Relaxed structures: GeSi5N8

In GeSi5N8, every Ge atom was replaced by Ti, Zr or Hf. Each began in the structure of GeSi5N8, and the atoms and the lattice relaxed within its symmetry.

ZrSi5N8 (I-4), held on the lattice of GeSi5N8, relaxed in LDA:
{"group": "I-4", "cell": {"a": 6.455, "c": 6.501}, "sites": [["N", "8g", 0.033, 0.7723, 0.1443], ["N", "8g", 0.0366, 0.7488, 0.5839], ["Si", "2a", 0, 0, 0], ["Si", "8g", 0.1106, 0.2483, 0.3707], ["Zr", "2d", 0, 0.5, 0.75]]}
